Relaxed structures: Mn4CuAl5

Films of Mn4CuAl5 with (110) faces were cut to different thicknesses. Each has the bulk's composition, and bare surfaces. The in-plane lattice was held at the bulk's, and all atoms relaxed.

The (110) surface of Mn4CuAl5 (P4/mmm), 3.9 Å film, spin-polarized, relaxed in PBEsol:
20
Lattice="16.8254 0 0 0 3.8904 0 0 0 14.9452" pbc="T T F"
Cu 0 1.945 6.348
Al 1.477 0 6.405
Al 4.877 0 6.434
Al 11.948 0 6.434
Al 15.348 0 6.405
Al 8.413 0 6.465
Mn 3.146 1.945 6.623
Mn 13.68 1.945 6.623
Mn 6.627 1.945 6.684
Mn 10.199 1.945 6.684
Mn 3.146 0 8.322
Mn 6.627 0 8.262
Mn 10.199 0 8.262
Mn 13.68 0 8.322
Al 1.477 1.945 8.54
Al 4.877 1.945 8.511
Al 8.413 1.945 8.48
Al 11.948 1.945 8.511
Al 15.348 1.945 8.54
Cu 0 0 8.597

The (110) surface of Mn4CuAl5 (P4/mmm), 3.9 Å film, spin-polarized, relaxed in r2SCAN (doubtful):
20
Lattice="17.6663 0 0 0 3.8844 0 0 0 14.9452" pbc="T T F"
Cu 0 1.942 6.297
Mn 7.002 1.942 6.441
Mn 10.664 1.942 6.441
Al 1.428 0 6.456
Al 5.129 0 6.505
Al 8.833 0 6.489
Al 12.538 0 6.505
Al 16.238 0 6.456
Mn 3.246 1.942 6.487
Mn 14.421 1.942 6.487
Al 5.129 1.942 8.44
Al 12.538 1.942 8.44
Mn 3.246 0 8.458
Mn 7.002 0 8.504
Mn 10.664 0 8.504
Mn 14.421 0 8.458
Al 1.428 1.942 8.489
Al 8.833 1.942 8.457
Al 16.238 1.942 8.489
Cu 0 0 8.648

The (110) surface of Mn4CuAl5 (P4/mmm), 5.8 Å film, spin-polarized, relaxed in PBEsol:
30
Lattice="16.8254 0 0 0 3.8904 0 0 0 16.8904" pbc="T T F"
Al 1.572 0 6.355
Al 4.953 0 6.421
Al 8.413 0 6.433
Al 11.873 0 6.421
Al 15.254 0 6.355
Cu 0 1.945 6.452
Mn 3.238 1.945 6.555
Mn 6.683 1.945 6.583
Mn 10.143 1.945 6.583
Mn 13.587 1.945 6.555
Cu 0 0 8.445
Mn 3.252 0 8.445
Mn 6.676 0 8.445
Mn 10.15 0 8.445
Mn 13.574 0 8.445
Al 1.569 1.945 8.445
Al 4.941 1.945 8.445
Al 8.413 1.945 8.445
Al 11.885 1.945 8.445
Al 15.257 1.945 8.445
Mn 3.238 1.945 10.335
Mn 6.683 1.945 10.307
Mn 10.143 1.945 10.307
Mn 13.587 1.945 10.335
Cu 0 1.945 10.438
Al 1.572 0 10.536
Al 4.953 0 10.469
Al 8.413 0 10.458
Al 11.873 0 10.469
Al 15.254 0 10.536

The (110) surface of Mn4CuAl5 (P4/mmm), 5.8 Å film, spin-polarized, relaxed in r2SCAN (doubtful):
30
Lattice="17.6663 0 0 0 3.8844 0 0 0 16.8904" pbc="T T F"
Al 1.523 0 6.37
Al 5.146 0 6.447
Al 8.833 0 6.444
Al 12.52 0 6.447
Al 16.143 0 6.37
Cu 0 1.942 6.43
Mn 3.338 1.942 6.434
Mn 6.984 1.942 6.441
Mn 10.682 1.942 6.441
Mn 14.328 1.942 6.434
Cu 0 0 8.445
Mn 3.302 0 8.445
Mn 7 0 8.445
Mn 10.666 0 8.445
Mn 14.365 0 8.445
Al 1.57 1.942 8.445
Al 5.13 1.942 8.445
Al 8.833 1.942 8.445
Al 12.537 1.942 8.445
Al 16.096 1.942 8.445
Al 5.146 0 10.444
Al 8.833 0 10.447
Al 12.52 0 10.444
Mn 6.984 1.942 10.45
Mn 10.682 1.942 10.45
Al 1.523 0 10.521
Al 16.143 0 10.521
Cu 0 1.942 10.461
Mn 3.338 1.942 10.456
Mn 14.328 1.942 10.456

The (110) surface of Mn4CuAl5 (P4/mmm), 7.8 Å film, spin-polarized, relaxed in PBEsol:
40
Lattice="16.8254 0 0 0 3.8904 0 0 0 18.8356" pbc="T T F"
Al 1.595 0 6.353
Al 4.998 0 6.439
Al 11.828 0 6.439
Al 15.23 0 6.353
Al 8.413 0 6.469
Cu 0 1.945 6.478
Mn 3.28 1.945 6.57
Mn 6.698 1.945 6.627
Mn 10.128 1.945 6.627
Mn 13.545 1.945 6.57
Cu 0 0 8.43
Mn 3.27 0 8.432
Mn 13.555 0 8.432
Al 1.623 1.945 8.424
Al 15.202 1.945 8.424
Mn 6.677 0 8.454
Mn 10.148 0 8.454
Al 4.968 1.945 8.452
Al 8.413 1.945 8.468
Al 11.857 1.945 8.452
Al 1.623 0 10.411
Al 4.968 0 10.384
Al 8.413 0 10.367
Al 11.857 0 10.384
Al 15.202 0 10.411
Cu 0 1.945 10.406
Mn 3.27 1.945 10.404
Mn 6.677 1.945 10.381
Mn 10.148 1.945 10.381
Mn 13.555 1.945 10.404
Mn 6.698 0 12.209
Mn 10.128 0 12.209
Mn 3.28 0 12.266
Mn 13.545 0 12.266
Cu 0 0 12.358
Al 4.998 1.945 12.397
Al 8.413 1.945 12.366
Al 11.828 1.945 12.397
Al 1.595 1.945 12.482
Al 15.23 1.945 12.482

The (110) surface of Mn4CuAl5 (P4/mmm), 7.8 Å film, spin-polarized, relaxed in r2SCAN (doubtful):
40
Lattice="17.6663 0 0 0 3.8844 0 0 0 18.8356" pbc="T T F"
Al 1.544 0 6.369
Al 5.201 0 6.436
Al 8.833 0 6.447
Al 12.465 0 6.436
Al 16.122 0 6.369
Cu 0 1.942 6.437
Mn 3.384 1.942 6.42
Mn 7.021 1.942 6.439
Mn 10.645 1.942 6.439
Mn 14.282 1.942 6.42
Mn 3.364 0 8.427
Mn 14.302 0 8.427
Al 1.634 1.942 8.399
Al 5.178 1.942 8.42
Al 8.833 1.942 8.427
Al 12.488 1.942 8.42
Al 16.032 1.942 8.399
Cu 0 0 8.461
Mn 7.009 0 8.463
Mn 10.658 0 8.463
Al 1.634 0 10.436
Al 5.178 0 10.416
Al 8.833 0 10.408
Al 12.488 0 10.416
Al 16.032 0 10.436
Cu 0 1.942 10.375
Mn 3.364 1.942 10.409
Mn 7.009 1.942 10.373
Mn 10.658 1.942 10.373
Mn 14.302 1.942 10.409
Cu 0 0 12.399
Mn 3.384 0 12.416
Mn 7.021 0 12.396
Mn 10.645 0 12.396
Mn 14.282 0 12.416
Al 5.201 1.942 12.4
Al 8.833 1.942 12.388
Al 12.465 1.942 12.4
Al 1.544 1.942 12.467
Al 16.122 1.942 12.467
